Hexagonal Gd2Zr3Ir3 from first principles

The starting structure is that of Zr10Ir3Pt3 (P-62m), with the Zr on one of its sites replaced by Gd, and Pt replaced by Ir.

Method
VASP relaxed the atoms and the lattice in PBE+U, with PBE PAW potentials (Zr_sv, Gd, Ir), a 520 eV cutoff, Gaussian smearing of 0.1 eV, U = 6 eV on Gd f and 4×4×5 k-points along the computed cell's own vectors. The spins are collinear and spin–orbit coupling is left out, so no moment has an orbital part. An atom's moment is the part within a sphere round it, so the atoms' moments needn't add up to the cell's. In a test, a search of spin orders like the one below ended with antiparallel spins for three in four known antiferromagnets, and with parallel ones for seven in eight ferromagnets.

Computing times, on virtual CPUs of a shared server
Method | k-points | Work | Runs | Total CPU time
PBE+U (VASP) | 4×4×5 | 1 cell of 16 atoms, relaxed | 5 | 5.2 h
A total includes any relaxation, mostly from another method's geometry, and further runs for band edges, spin states, other properties or references, whose cells and meshes can differ.

A machine-learned potential finds that the relaxed structure, once disturbed, distorts and gains about 24 meV per atom or more. The PBE+U formation energy is against the pure elements, each relaxed by the same method, and has no fitted corrections. In a test on known compounds, such values lay typically 0.05 eV per atom from measured enthalpies, and over 0.18 in one case of ten. It doesn't show whether the crystal is stable against other compounds.

Structure
The crystal is hexagonal, P63/mcm (No. 193), with a = 8.122 Å, c = 5.944 Å. These and the sites are of the conventional cell, and the computed one has 16 atoms.

Element | Site | Position | Spin moment in PBE+U (μB)
Zr | 6g | 0, 0.2351, 3/4 | 0.03
Gd | 4d | 1/3, 2/3, 0 | 6.96
Ir | 6g | 0, 0.3801, 1/4 | −0.03

Results
Property | Method and value
Net spin moment of the 16-atom cell | PBE+U gives 29.32 μB
Formation energy | PBE+U gives −0.575 eV/atom
Volume | PBE+U gives 21.23 Å³ per atom

In PBE+U the state given has parallel spins, and no gap or one of under 0.1 eV. Its spins started with sizes of 7 μB on Gd. The crystal was first relaxed from a start with parallel spins, and two other patterns of signs were then tried at that geometry. The first state is the one given. The nearest other had antiparallel spins that cancel, and lay 4 meV per atom of Gd above it. So small a difference leaves the true order open. The relaxation kept the symmetry of the atoms and their starting spins. Any distortions of under 0.02 Å were then averaged out. The crystal started in the space group P-62m and ended in P63/mcm.